Relaxed structures: ZrPtGa

In ZrPtGa, a fraction x of the Ga atoms was replaced by Zn. Every composition used one cell of 9 atoms with 3 of these sites, and the atoms and the lattice relaxed.

Zr3Pt3ZnGa2 (Amm2), relaxed in PBEsol (VASP):
{"group": "Amm2", "cell": {"a": 3.502, "b": 12.345, "c": 7.144}, "sites": [["Ga", "4e", 0.5, 0.1328, 0.1334], ["Pt", "2a", 0, 0, 0.0033], ["Pt", "4e", 0.5, 0.1681, 0.4988], ["Zn", "2b", 0.5, 0, 0.7309], ["Zr", "2a", 0, 0, 0.4013], ["Zr", "4d", 0, 0.1954, 0.8001]]}

Zr3Pt3Zn2Ga (Amm2), relaxed in PBEsol (VASP):
{"group": "Amm2", "cell": {"a": 3.501, "b": 12.361, "c": 7.114}, "sites": [["Ga", "2b", 0.5, 0, 0.2645], ["Pt", "2a", 0, 0, 0.0033], ["Pt", "4e", 0.5, 0.1654, 0.4987], ["Zn", "4e", 0.5, 0.1341, 0.8666], ["Zr", "2a", 0, 0, 0.6081], ["Zr", "4d", 0, 0.2007, 0.1967]]}
